Relaxed structures: GaAlO3

In GaAlO3, every Ga atom was replaced by Sc, In or Bi. Each began in the structure of GaAlO3, and the atoms and the lattice relaxed within its symmetry.

ScAlO3 (R3), relaxed in PBE (VASP) (doubtful: the result may have an error that comes from the set-up or the analysis):
{"group": "R3", "cell": {"a": 5.197, "c": 13.649}, "sites": [["Al", "3a", 0, 0, 0.3059], ["Al", "3a", 0, 0, 0.5022], ["O", "9b", 0.0416, 0.6829, 0.2541], ["O", "9b", 0.065, 0.3714, 0.0756], ["Sc", "3a", 0, 0, 0.71], ["Sc", "3a", 0, 0, 0.9927]]}

InAlO3 (R3), relaxed in PBE (VASP) (doubtful: the result may have an error that comes from the set-up or the analysis):
{"group": "R3", "cell": {"a": 5.305, "c": 13.788}, "sites": [["Al", "3a", 0, 0, 0.3061], ["Al", "3a", 0, 0, 0.5043], ["In", "3a", 0, 0, 0.7164], ["In", "3a", 0, 0, 0.9901], ["O", "9b", 0.0445, 0.692, 0.2515], ["O", "9b", 0.0742, 0.3815, 0.0762]]}

BiAlO3 (R3), relaxed in PBE (VASP) (doubtful: the result may have an error that comes from the set-up or the analysis):
{"group": "R3", "cell": {"a": 5.583, "c": 13.995}, "sites": [["Al", "3a", 0, 0, 0.3099], ["Al", "3a", 0, 0, 0.5038], ["Bi", "3a", 0, 0, 0.7192], ["Bi", "3a", 0, 0, 0.9815], ["O", "9b", 0.0978, 0.7386, 0.2549], ["O", "9b", 0.1126, 0.3798, 0.0736]]}

ScAlO3 (R3), held on the lattice of GaAlO3, relaxed in PBE (VASP) (doubtful: the result may have an error that comes from the set-up or the analysis):
{"group": "R3", "cell": {"a": 4.995, "c": 13.644}, "sites": [["Al", "3a", 0, 0, 0.4973], ["Al", "3a", 0, 0, 0.6926], ["O", "9b", 0.0193, 0.7084, 0.414], ["O", "9b", 0.0315, 0.4003, 0.2562], ["Sc", "3a", 0, 0, 0.0112], ["Sc", "3a", 0, 0, 0.2881]]}
